Crystal record: Sc5SnTe5 (C2/m)

The starting structure is a calculated one from the Alexandria database (agm006060841).

We optimised the atoms and lattice with plane-wave r2SCAN in our DFT code, keeping the symmetry. We then ran the hybrid HSE06 (our DFT code) on the result. For comparison we relaxed it with PBEsol (our DFT code) and the machine-learned potential SevenNet-l3i5.

Computing times, on virtual CPUs of a shared AMD EPYC server
Method | k-points | One run
r2SCAN (our DFT code) | 7×7×4 | 74 s on 2 CPUs
r2SCAN (VASP) | 7×7×4 | not given
PBEsol (our DFT code) | 7×7×4 | 87 s on 1 CPU
r2SCAN+SOC (our DFT code) | 7×7×4 | 1.7 min on 8 CPUs
HSE06 (our DFT code) | 7×7×4 | 65 s on 12 CPUs
SevenNet-l3i5 | n/a | under 1 s on 1 CPU
One run is the wall time to compute the 11-atom cell from scratch, at fixed geometry with those k-points, plus any analysis of its bands, orbitals and charges, which differs between methods.

HSE06 tends to make a metal's bands too wide and its moments too large, so a GGA is often nearer to measurement. The density of states is a broadened average over interpolated bands, and can be 20% or more from the value at the Fermi level itself.

{"space_group": "C2/m (No. 12)", "abc_angstrom": [13.123, 5.883, 8.276], "angles": [90, 108.4, 90], "sites": [["Sc", "2a", 0, 0, 0], ["Sc", "4i", 0.3387, 0, 0.1686], ["Sc", "4i", 0.6616, 0, 0.3297], ["Sn", "2b", 0, 0.5, 0], ["Te", "2d", 0, 0.5, 0.5], ["Te", "4i", 0.1682, 0, 0.3349], ["Te", "4i", 0.832, 0, 0.1665]]}

Property | r2SCAN | HSE06 | PBEsol | SevenNet-l3i5
Formation energy (eV/atom) | −1.304 | n/a | −1.143 | −1.108
Volume per atom (Å³) | 27.56 | n/a | 26.21 | 28.04
Bulk modulus (GPa) | n/a | n/a | 56 | 45
Density of states within 0.4 eV of E_F (states/eV per atom) | 0.30 | 0.24 | 0.30 | n/a
Shear modulus (GPa) | n/a | n/a | 35 | 21
Debye temperature from elasticity (K) | n/a | n/a | 277 | 219
Highest phonon at Γ (cm⁻¹) | n/a | n/a | 227 | 218

It has no band gap in r2SCAN, and the states at the Fermi level are mainly Sc d. It has none in HSE06 either.

At 0 K, PBEsol finds no imaginary vibration at the zone centre.